Relaxed structures: Sn4S5SeTe2

Biaxial strain was applied to Sn4S5SeTe2 in the (010) plane. Positive strain is tensile. Indices refer to the conventional cell of the ordered crystal (Cm). The atoms and the rest of the lattice relaxed, so that the only stress is the imposed one.

Sn4S5SeTe2 (Cm), relaxed in PBEsol (VASP):
{"group": "Cm", "cell": {"a": 13.228, "b": 7.33, "c": 7.819, "beta": 125.49}, "sites": [["S", "2a", 0.3747, 0.5, 0.6039], ["S", "2a", 0.3766, 0.5, 0.1445], ["S", "2a", 0.3865, 0, 0.1528], ["S", "4b", 0.1244, 0.2536, 0.6218], ["Se", "2a", 0.3768, 0, 0.6291], ["Sn", "2a", 0.1278, 0.5, 0.3909], ["Sn", "2a", 0.1292, 0.5, 0.8619], ["Sn", "4b", 0.3804, 0.2478, 0.3795], ["Te", "4b", 0.1094, 0.2114, 0.1071]]}

Sn4S5SeTe2 (Cm), +1.5% biaxial strain in the (010) plane, relaxed in PBEsol (VASP):
{"group": "Cm", "cell": {"a": 13.426, "b": 7.276, "c": 7.936, "beta": 125.49}, "sites": [["S", "2a", 0.3733, 0.5, 0.5998], ["S", "2a", 0.3753, 0.5, 0.1456], ["S", "2a", 0.3882, 0, 0.1573], ["S", "4b", 0.1221, 0.2523, 0.6197], ["Se", "2a", 0.3785, 0, 0.6272], ["Sn", "2a", 0.1272, 0.5, 0.3927], ["Sn", "2a", 0.1282, 0.5, 0.8592], ["Sn", "4b", 0.3805, 0.2486, 0.3793], ["Te", "4b", 0.112, 0.2109, 0.11]]}

Sn4S5SeTe2 (Cm), +3% biaxial strain in the (010) plane, relaxed in PBEsol (VASP):
{"group": "Cm", "cell": {"a": 13.625, "b": 7.227, "c": 8.054, "beta": 125.49}, "sites": [["S", "2a", 0.372, 0.5, 0.5957], ["S", "2a", 0.3744, 0.5, 0.1473], ["S", "2a", 0.3898, 0, 0.1618], ["S", "4b", 0.1199, 0.2512, 0.6177], ["Se", "2a", 0.3801, 0, 0.6253], ["Sn", "2a", 0.1264, 0.5, 0.3943], ["Sn", "2a", 0.1269, 0.5, 0.856], ["Sn", "4b", 0.3807, 0.2494, 0.3792], ["Te", "4b", 0.1147, 0.2102, 0.1129]]}

Sn4S5SeTe2 (Cm), +4.5% biaxial strain in the (010) plane, relaxed in PBEsol (VASP):
{"group": "Cm", "cell": {"a": 13.823, "b": 7.181, "c": 8.171, "beta": 125.49}, "sites": [["S", "2a", 0.3708, 0.5, 0.5917], ["S", "2a", 0.3738, 0.5, 0.1497], ["S", "2a", 0.3912, 0, 0.1661], ["S", "4b", 0.1176, 0.2501, 0.6155], ["Se", "2a", 0.3815, 0, 0.6231], ["Sn", "2a", 0.1251, 0.5, 0.3957], ["Sn", "2a", 0.1252, 0.5, 0.8521], ["Sn", "4b", 0.3811, 0.2505, 0.3793], ["Te", "4b", 0.1175, 0.209, 0.1159]]}

Sn4S5SeTe2 (Cm), +4.5% biaxial strain in the (010) plane, other dimensions held, relaxed in PBEsol (VASP):
{"group": "Cm", "cell": {"a": 13.823, "b": 7.329, "c": 8.171, "beta": 125.49}, "sites": [["S", "2a", 0.3703, 0.5, 0.5895], ["S", "2a", 0.3735, 0.5, 0.1512], ["S", "2a", 0.3912, 0, 0.1674], ["S", "4b", 0.1177, 0.2553, 0.6155], ["Se", "2a", 0.3816, 0, 0.6221], ["Sn", "2a", 0.1243, 0.5, 0.3931], ["Sn", "2a", 0.1247, 0.5, 0.8533], ["Sn", "4b", 0.3813, 0.2504, 0.3796], ["Te", "4b", 0.1183, 0.2094, 0.1165]]}
